Relaxed structures: Ga2NP

One point defect at a time was put into strained Ga2NP: P-on-N antisite; O interstitial. The perfect cell has 36 atoms. Its lattice was held, and the atoms relaxed.

Ga2NP (P3m1), under -4.5% of biaxial strain in the (0001) plane, relaxed in PBE (VASP):
{"group": "P3m1", "cell": {"a": 3.392, "c": 6.032}, "sites": [["Ga", "1a", 0, 0, 0.4552], ["Ga", "1b", "1/3", "2/3", 0.0305], ["N", "1a", 0, 0, 0.1284], ["P", "1b", "1/3", "2/3", 0.6358]]}

A neutral P-on-N antisite in Ga2NP (P3m1), under -4.5% of biaxial strain in the (0001) plane, 36-atom cell, relaxed in PBE (VASP):
{"group": "R3m", "cell": {"a": 10.177, "c": 18.096}, "sites": [["Ga", "3a", 0, 0, 0.151], ["Ga", "3a", 0, 0, 0.4866], ["Ga", "3a", 0, 0, 0.8384], ["Ga", "9b", 0.2094, 0.4187, 0.3383], ["Ga", "9b", 0.2214, 0.4428, 0.678], ["Ga", "9b", 0.2216, 0.1108, 0.3431], ["Ga", "18c", 0.0007, 0.3322, 0.817], ["N", "3a", 0, 0, 0.0422], ["N", "3a", 0, 0, 0.3766], ["N", "18c", 0.0059, 0.335, 0.0423], ["P", "3a", 0, 0, 0.7122], ["P", "9b", 0.2169, 0.4337, 0.5493], ["P", "9b", 0.2201, 0.4402, 0.2093], ["P", "9b", 0.2222, 0.4444, 0.8776]]}

A neutral O interstitial in Ga2NP (P3m1), under -4.5% of biaxial strain in the (0001) plane, 36-atom cell, relaxed in PBE (VASP):
37
Lattice="-5.0884 -2.9378 6.0319 0 -5.8756 -6.0319 5.0884 -2.9378 6.0319" pbc="T T T"
Ga -0.034 -5.725 -2.565
N -0.035 -5.799 -0.629
Ga -0.028 -1.939 -0.564
Ga -3.472 -7.82 -0.169
Ga 3.4 -7.828 -0.184
Ga -1.745 -4.829 -0.169
Ga 1.679 -4.84 -0.173
Ga -0.036 -7.81 -0.12
O -0.197 -1.841 1.229
P -3.457 -7.87 2.184
P 3.394 -7.879 2.17
P -0.028 -7.815 2.24
P -1.695 -4.817 2.184
P 1.629 -4.832 2.172
P -0.046 -1.929 2.774
Ga -3.382 -5.878 3.18
Ga 3.316 -5.89 3.164
Ga -1.738 -8.794 3.292
Ga 1.679 -8.8 3.293
Ga -0.035 -5.844 3.292
Ga 1.77 -2.977 3.418
Ga -1.841 -2.979 3.467
N 3.329 -5.875 5.126
N -3.393 -5.872 5.152
N -1.736 -8.798 5.258
N 1.673 -8.797 5.261
N -0.031 -5.844 5.258
N -1.777 -2.941 5.403
N 1.699 -2.936 5.363
Ga -0.031 -7.813 5.831
Ga 1.698 -4.901 5.847
Ga -1.751 -4.905 5.859
P -0.033 -7.812 8.199
P -1.783 -4.865 8.204
P 1.738 -4.87 8.202
Ga -0.022 -5.798 9.196
N -0.029 -5.816 11.158
